Cubic VMnCoAl from first principles

VMnCoAl was derived from NbMnCoAl (F-43m; itself made from NbOs2Al by substitution) by replacing Nb by V.

Method
PBE: plane-wave DFT (VASP), gave the structure
SevenNet-0: machine-learned potential, relaxed for itself
rSCAN: meta-GGA DFT (VASP), relaxed for itself

Computing times, on virtual CPUs of a shared server
Method | k-points | One run
PBE (VASP) | 11×11×11 | 47 s on 1 CPU
rSCAN (VASP) | 11×11×11 | 3.8 min on 2 CPUs
SevenNet-0 | n/a | under 1 s on 1 CPU
One run is the wall time to compute the 4-atom cell from scratch, at fixed geometry with those k-points, plus any analysis of its bands, orbitals and charges, which differs between methods.

The properties listed below are for a state with no moment on Co or Mn. The formation energy's elemental references include antiferromagnetic fcc Mn.

Structure
data_VMnCoAl
_symmetry_space_group_name_H-M 'F-43m'
_symmetry_Int_Tables_number 216
_cell_length_a 5.733
_cell_length_b 5.733
_cell_length_c 5.733
_cell_angle_alpha 90
_cell_angle_beta 90
_cell_angle_gamma 90
loop_
_atom_site_label
_atom_site_fract_x
_atom_site_fract_y
_atom_site_fract_z
Al1 0 0 0.5
Mn1 0.25 0.25 0.75
Co1 0.25 0.25 0.25
V1 0 0 0

Stability
At 0 K, PBE finds no imaginary vibration at the zone centre.

Properties
Property | PBE | SevenNet-0 | rSCAN
Band gap (eV) | 0.00 | n/a | 0.22
Formation energy (eV/atom) | −0.404 | −0.392 | n/a
Volume per atom (Å³) | 11.78 | 12.16 | 11.47
Bulk modulus (GPa) | n/a | 171 | n/a
Highest TO phonon at Γ (cm⁻¹) | 367 | 288 | n/a

It has no band gap in PBE.

Experiment
The measured lattice constant a is 5.805 Å (quoted by Bainsla et al., 2016), while PBE gives 5.733 Å. The measured volume per atom is 12.23 Å³ (quoted by Bainsla et al., 2016), while PBE gives 11.78 Å³.